Relaxed structures: Hf2ZrTi2N5

A uniaxial stress strained Hf2ZrTi2N5 along [0001]. Positive strain is tensile. Indices refer to the conventional cell of the ordered crystal (R-3m). The atoms and the rest of the lattice relaxed, so that the only stress is the imposed one.

Hf2ZrTi2N5 (R-3m), -1.5% uniaxial strain along [0001], relaxed in PBE (VASP):
{"group": "R-3m", "cell": {"a": 3.167, "c": 37.678}, "sites": [["Hf", "6c", 0, 0, 0.2019], ["N", "3b", 0, 0, 0.5], ["N", "6c", 0, 0, 0.0982], ["N", "6c", 0, 0, 0.2981], ["Ti", "6c", 0, 0, 0.3996], ["Zr", "3a", 0, 0, 0]]}

Hf2ZrTi2N5 (R-3m), -0.75% uniaxial strain along [0001], relaxed in PBE (VASP):
{"group": "R-3m", "cell": {"a": 3.16, "c": 37.965}, "sites": [["Hf", "6c", 0, 0, 0.2019], ["N", "3b", 0, 0, 0.5], ["N", "6c", 0, 0, 0.0982], ["N", "6c", 0, 0, 0.2981], ["Ti", "6c", 0, 0, 0.3996], ["Zr", "3a", 0, 0, 0]]}

Hf2ZrTi2N5 (R-3m), +0.75% uniaxial strain along [0001], relaxed in PBE (VASP):
{"group": "R-3m", "cell": {"a": 3.146, "c": 38.539}, "sites": [["Hf", "6c", 0, 0, 0.2018], ["N", "3b", 0, 0, 0.5], ["N", "6c", 0, 0, 0.0982], ["N", "6c", 0, 0, 0.298], ["Ti", "6c", 0, 0, 0.3995], ["Zr", "3a", 0, 0, 0]]}

Hf2ZrTi2N5 (R-3m), +1.5% uniaxial strain along [0001], relaxed in PBE (VASP):
{"group": "R-3m", "cell": {"a": 3.139, "c": 38.825}, "sites": [["Hf", "6c", 0, 0, 0.2017], ["N", "3b", 0, 0, 0.5], ["N", "6c", 0, 0, 0.0982], ["N", "6c", 0, 0, 0.2979], ["Ti", "6c", 0, 0, 0.3995], ["Zr", "3a", 0, 0, 0]]}

Hf2ZrTi2N5 (R-3m), +1.5% uniaxial strain along [0001], other dimensions held, relaxed in PBE (VASP):
{"group": "R-3m", "cell": {"a": 3.153, "c": 38.825}, "sites": [["Hf", "6c", 0, 0, 0.2018], ["N", "3b", 0, 0, 0.5], ["N", "6c", 0, 0, 0.0983], ["N", "6c", 0, 0, 0.298], ["Ti", "6c", 0, 0, 0.3995], ["Zr", "3a", 0, 0, 0]]}
